Relaxed structures: H2CdO2

One point defect at a time was put into H2CdO2: H vacancy; Cd vacancy; Li interstitial. The perfect cell has 30 atoms. Its lattice was held, and the atoms relaxed.

A neutral H vacancy in H2CdO2 (P-3m1), 30-atom cell, spin-polarized, relaxed in r2SCAN+D3(BJ) (VASP):
{"group": "P31m", "cell": {"a": 6.083, "c": 9.13}, "sites": [["Cd", "3c", 0, 0.6639, 0.5022], ["Cd", "3c", 0, 0.6685, 0.9971], ["H", "1a", 0, 0, 0.2311], ["H", "2b", "1/3", "2/3", 0.2249], ["H", "2b", "1/3", "2/3", 0.7258], ["H", "3c", 0, 0.3005, 0.7729], ["H", "3c", 0, 0.3231, 0.2746], ["O", "1a", 0, 0, 0.1252], ["O", "1a", 0, 0, 0.6241], ["O", "2b", "1/3", "2/3", 0.1189], ["O", "2b", "1/3", "2/3", 0.6197], ["O", "3c", 0, 0.3299, 0.3807], ["O", "3c", 0, 0.3316, 0.877]]}

A neutral H vacancy in H2CdO2 (P-3m1), 30-atom cell, spin-polarized, relaxed in PBE+D3(BJ) (VASP):
{"group": "P31m", "cell": {"a": 6.154, "c": 9.166}, "sites": [["Cd", "3c", 0, 0.669, 0.9968], ["Cd", "3c", 0, 0.6702, 0.5044], ["H", "1a", 0, 0, 0.2323], ["H", "2b", "1/3", "2/3", 0.2233], ["H", "2b", "1/3", "2/3", 0.7247], ["H", "3c", 0, 0.2891, 0.774], ["H", "3c", 0, 0.3276, 0.2744], ["O", "1a", 0, 0, 0.126], ["O", "1a", 0, 0, 0.6249], ["O", "2b", "1/3", "2/3", 0.1168], ["O", "2b", "1/3", "2/3", 0.6181], ["O", "3c", 0, 0.3288, 0.8774], ["O", "3c", 0, 0.3361, 0.3809]]}

A neutral Cd vacancy in H2CdO2 (P-3m1), 30-atom cell, spin-polarized, relaxed in r2SCAN+D3(BJ) (VASP):
{"group": "P-31m", "cell": {"a": 6.083, "c": 9.13}, "sites": [["Cd", "1b", 0, 0, 0.5], ["Cd", "2c", "1/3", "2/3", 0], ["Cd", "2d", "1/3", "2/3", 0.5], ["H", "6k", 0, 0.2801, 0.7236], ["H", "6k", 0, 0.431, 0.2287], ["O", "6k", 0, 0.3334, 0.6232], ["O", "6k", 0, 0.3695, 0.1301]]}

A neutral Cd vacancy in H2CdO2 (P-3m1), 30-atom cell, spin-polarized, relaxed in PBE+D3(BJ) (VASP):
{"group": "P-31m", "cell": {"a": 6.154, "c": 9.166}, "sites": [["Cd", "1b", 0, 0, 0.5], ["Cd", "2c", "1/3", "2/3", 0], ["Cd", "2d", "1/3", "2/3", 0.5], ["H", "6k", 0, 0.2806, 0.7232], ["H", "6k", 0, 0.4343, 0.2286], ["O", "6k", 0, 0.3336, 0.6224], ["O", "6k", 0, 0.3679, 0.1309]]}

A neutral Li interstitial in H2CdO2 (P-3m1), 30-atom cell, relaxed in r2SCAN+D3(BJ) (VASP):
31
Lattice="5.2677 3.0413 0 5.2677 -3.0413 0 0 0 -9.1298" pbc="T T T"
Cd 7.078 0.012 -9.038
O 5.209 -1.001 -8.017
O 1.913 -0.898 -7.968
O 8.893 -0.842 -7.931
H 8.977 -0.245 -7.159
H 4.861 -1.202 -7.128
H 1.647 -0.474 -7.129
Li 3.499 0.806 -6.7
H 2.975 -1.67 -6.552
H 6.636 -1.616 -6.645
H 5.607 0.873 -6.61
O 1.776 1.02 -5.854
O 3.452 -1.907 -5.728
O 5.2 0.915 -5.725
Cd 5.319 2.982 -4.697
Cd 7.05 -0.051 -4.52
Cd 3.578 -0.151 -4.158
O 3.584 1.994 -3.508
O 5.393 -1.188 -3.411
O 6.958 1.969 -3.408
H 3.736 2.1 -2.553
H 5.329 -1.364 -2.457
H 6.821 2.13 -2.46
H 7.15 -1.812 -2.065
H 5.475 0.848 -2.06
H 8.55 0.928 -2.147
O 8.779 0.917 -1.203
O 7.087 -1.967 -1.108
O 5.376 0.988 -1.103
Cd 3.571 -0.071 -0.29
Cd 0.065 0.004 -0.106

A neutral Li interstitial in H2CdO2 (P-3m1), 30-atom cell, relaxed in PBE+D3(BJ) (VASP):
31
Lattice="5.3293 3.0769 0 5.3293 -3.0769 0 0 0 -9.1662" pbc="T T T"
Cd 7.163 -0.027 -9.089
O 5.281 -1.046 -8.052
O 1.926 -0.921 -7.978
O 8.986 -0.761 -7.926
H 4.887 -1.186 -7.162
H 1.716 -0.388 -7.171
H 9.056 -0.106 -7.188
H 6.624 -1.624 -6.706
Li 3.54 0.97 -6.656
H 5.713 0.951 -6.655
H 2.961 -1.618 -6.557
O 7.08 -2.037 -5.933
O 3.476 -1.906 -5.759
O 5.289 0.942 -5.768
Cd 5.42 2.993 -4.71
Cd 7.14 -0.066 -4.564
Cd 3.647 -0.204 -4.144
O 3.632 1.979 -3.572
O 5.489 -1.232 -3.428
O 7.058 1.958 -3.407
H 3.75 2.108 -2.606
H 5.432 -1.402 -2.465
H 6.913 2.108 -2.45
H 8.658 0.922 -2.176
H 7.245 -1.897 -2.063
H 5.514 0.849 -2.045
O 8.885 0.878 -1.225
O 1.853 1.036 -1.096
O 5.423 0.958 -1.076
Cd 3.607 -0.144 -0.27
Cd 0.066 -0.037 -0.093
